Tetragonal CsRbCd2Sb2 from first principles

CsRbCd2Sb2 was modelled from CsRbMg2Sb2 (P4mm) by replacing Mg by Cd.

Structure relaxed by r2SCAN in our DFT code. Relaxed separately: the hybrid HSEsol (our DFT code), PBEsol (our DFT code) and the machine-learned potential PET-OMAD-S.

Computing times, on virtual CPUs of a shared AMD EPYC server
Method | k-points | One run
r2SCAN (our DFT code) | 8×8×4 | 88 s on 1 CPU
r2SCAN (VASP) | 8×8×4 | not given
PBEsol (our DFT code) | 8×8×4 | 54 s on 1 CPU
r2SCAN+rVV10 (VASP) | 8×8×4 | not given
HSE06 (our DFT code) | 8×8×4 | 84 s on 8 CPUs
HSEsol (our DFT code) | 8×8×4 | 61 s on 8 CPUs
PET-OMAD-S | n/a | under 1 s on 1 CPU
One run is the wall time to compute the 6-atom cell from scratch, at fixed geometry with those k-points, plus any analysis of its bands, orbitals and charges, which differs between methods.

HSEsol tends to make a metal's bands too wide and its moments too large, so a GGA is often nearer to measurement. HSEsol is HSE06's screened hybrid on PBEsol in place of PBE. The density of states is a broadened average over interpolated bands, and can be 20% or more from the value at the Fermi level itself.

Formation energy (eV/atom): r2SCAN gives −0.520, PBEsol gives −0.397, PET-OMAD-S gives −0.400
Volume per atom (Å³): r2SCAN gives 36.07, HSEsol gives 34.42, PBEsol gives 34.40, PET-OMAD-S gives 34.27
Bulk modulus (GPa): r2SCAN gives 19, HSEsol gives 21, PBEsol gives 20, PET-OMAD-S gives 19
Density of states within 0.4 eV of E_F (states/eV per atom): r2SCAN gives 0.11, HSEsol gives 0.07, PBEsol gives 0.11
Shear modulus (GPa): r2SCAN gives 10, PBEsol gives 10, PET-OMAD-S gives 12
Debye temperature from elasticity (K): r2SCAN gives 138, PBEsol gives 140, PET-OMAD-S gives 148

It has no band gap in r2SCAN, and the states at the Fermi level are mainly Sb p. It has none in HSEsol either.

At 0 K, PBEsol finds no imaginary vibration at the zone centre.

data_CsRbCd2Sb2
_symmetry_space_group_name_H-M 'P4mm'
_symmetry_Int_Tables_number 99
_cell_length_a 4.942
_cell_length_b 4.942
_cell_length_c 8.86
_cell_angle_alpha 90
_cell_angle_beta 90
_cell_angle_gamma 90
loop_
_atom_site_label
_atom_site_fract_x
_atom_site_fract_y
_atom_site_fract_z
Cd1 0 0.5 0.6456
Rb1 0.5 0.5 0.3139
Sb1 0 0 0.4547
Sb2 0.5 0.5 0.8337
Cs1 0 0 0.9977